Monoclinic Sr2Pt2InSn3 from first principles

The starting structure is a calculated one from the Open Quantum Materials Database.

Method
r2SCAN: meta-GGA DFT (our DFT code), gave the structure
PBEsol: plane-wave DFT (our DFT code), relaxed for itself
PET-MAD-S 1.6: machine-learned potential, relaxed for itself

Computing times, on virtual CPUs of a shared AMD EPYC server
Method | k-points | One run
r2SCAN (our DFT code) | 9×9×5 | 2.5 min on 2 CPUs
r2SCAN (VASP) | 9×9×5 | not given
PBEsol (our DFT code) | 9×9×5 | 2.6 min on 1 CPU
MGGAC (VASP) | 9×9×5 | not given
r2SCAN+SOC (our DFT code) | 9×9×5 | 3.4 min on 4 CPUs
HSE06 (our DFT code) | 9×9×5 | 4.9 min on 12 CPUs
PET-MAD-S 1.6 | n/a | under 1 s on 1 CPU
One run is the wall time to compute the 8-atom cell from scratch, at fixed geometry with those k-points, plus any analysis of its bands, orbitals and charges, which differs between methods.

The density of states is a broadened average over interpolated bands, and can be 20% or more from the value at the Fermi level itself.

Structure
The crystal is monoclinic (Cm). Its primitive cell in extended XYZ format, in Å:
8
Lattice="5.8506 -2.2148 0.0037 5.8506 2.2148 0.0037 -0.0838 0 7.7101" pbc="T T T"
Sr 11.568 0 7.717
Sr 10.18 0 3.868
In 6.807 0 5.394
Sn 6.84 0 2.32
Sn 3.299 0 1.541
Sn 3.194 0 6.159
Pt 8.444 0 0.03
Pt 1.703 0 3.812

Properties
Property | r2SCAN | PBEsol | PET-MAD-S 1.6
Formation energy (eV/atom) | −0.793 | −0.759 | −0.800
Volume per atom (Å³) | 24.98 | 24.12 | 25.10
Bulk modulus (GPa) | n/a | 62 | 56
Density of states at E_F (states/eV per atom) | 0.36 | 0.38 | n/a
Shear modulus (GPa) | n/a | 30 | 25
Debye temperature from elasticity (K) | n/a | 212 | 194
Highest phonon at Γ (cm⁻¹) | n/a | 164 | 156

It has no band gap in r2SCAN. It has none in HSE06 either.

Stability
At 0 K, PBEsol finds no imaginary vibration at the zone centre.